Relaxed structures: VCl2I

In VCl2I, a fraction x of the V atoms was replaced by Cr. Every composition used one cell of 8 atoms with 2 of these sites, and the atoms and the lattice relaxed.

VCl2I (Cmcm), spin-polarized, relaxed in rVV10 (our DFT code):
{"group": "Cmcm", "cell": {"a": 10.693, "b": 6.823, "c": 6.123}, "sites": [["Cl", "8g", 0.1521, 0.1274, 0.75], ["I", "4c", 0, 0.3372, 0.25], ["V", "4a", 0, 0, 0]]}

VCl2I (Cmcm), spin-polarized, relaxed in optPBE-vdW (VASP):
{"group": "Cmcm", "cell": {"a": 10.913, "b": 6.974, "c": 6.124}, "sites": [["Cl", "8g", 0.1487, 0.124, 0.75], ["I", "4c", 0, 0.329, 0.25], ["V", "4a", 0, 0, 0]]}

VCl2I (Cmcm), spin-polarized, relaxed in LDA (SIESTA):
{"group": "Cmcm", "cell": {"a": 10.382, "b": 6.606, "c": 5.84}, "sites": [["Cl", "8g", 0.1534, 0.1314, 0.75], ["I", "4c", 0, 0.3402, 0.25], ["V", "4a", 0, 0, 0]]}

VCrCl4I2 (C2/m), spin-polarized, not the ground state, relaxed in rVV10 (our DFT code):
{"group": "C2/m", "cell": {"a": 6.841, "b": 10.758, "c": 6.089, "beta": 91.01}, "sites": [["Cl", "8j", 0.1243, 0.1514, 0.7566], ["Cr", "2a", 0, 0, 0], ["I", "4i", 0.1636, 0.5, 0.747], ["V", "2c", 0, 0, 0.5]]}

VCrCl4I2 (C2/m), spin-polarized, not the ground state, relaxed in optPBE-vdW (VASP):
{"group": "C2/m", "cell": {"a": 6.992, "b": 10.962, "c": 6.093, "beta": 90.98}, "sites": [["Cl", "8j", 0.1214, 0.1482, 0.7564], ["Cr", "2a", 0, 0, 0], ["I", "4i", 0.1717, 0.5, 0.7468], ["V", "2c", 0, 0, 0.5]]}

VCrCl4I2 (C2/m), spin-polarized, not the ground state, relaxed in LDA (SIESTA):
{"group": "C2/m", "cell": {"a": 6.638, "b": 10.429, "c": 5.737, "beta": 90.68}, "sites": [["Cl", "8j", 0.1287, 0.1535, 0.7556], ["Cr", "2a", 0, 0, 0], ["I", "4i", 0.1603, 0.5, 0.7472], ["V", "2c", 0, 0, 0.5]]}

CrCl2I (Cmcm), spin-polarized, not the ground state, relaxed in rVV10 (our DFT code):
{"group": "Cmcm", "cell": {"a": 10.747, "b": 6.762, "c": 6.183}, "sites": [["Cl", "8g", 0.1491, 0.1222, 0.75], ["Cr", "4a", 0, 0, 0], ["I", "4c", 0, 0.3369, 0.25]]}

CrCl2I (Cmcm), spin-polarized, not the ground state, relaxed in optPBE-vdW (VASP):
{"group": "Cmcm", "cell": {"a": 10.948, "b": 6.916, "c": 6.18}, "sites": [["Cl", "8g", 0.146, 0.1193, 0.75], ["Cr", "4a", 0, 0, 0], ["I", "4c", 0, 0.3285, 0.25]]}

CrCl2I (Cmcm), spin-polarized, not the ground state, relaxed in LDA (SIESTA):
{"group": "Cmcm", "cell": {"a": 10.422, "b": 6.526, "c": 5.971}, "sites": [["Cl", "8g", 0.15, 0.1247, 0.75], ["Cr", "4a", 0, 0, 0], ["I", "4c", 0, 0.3424, 0.25]]}
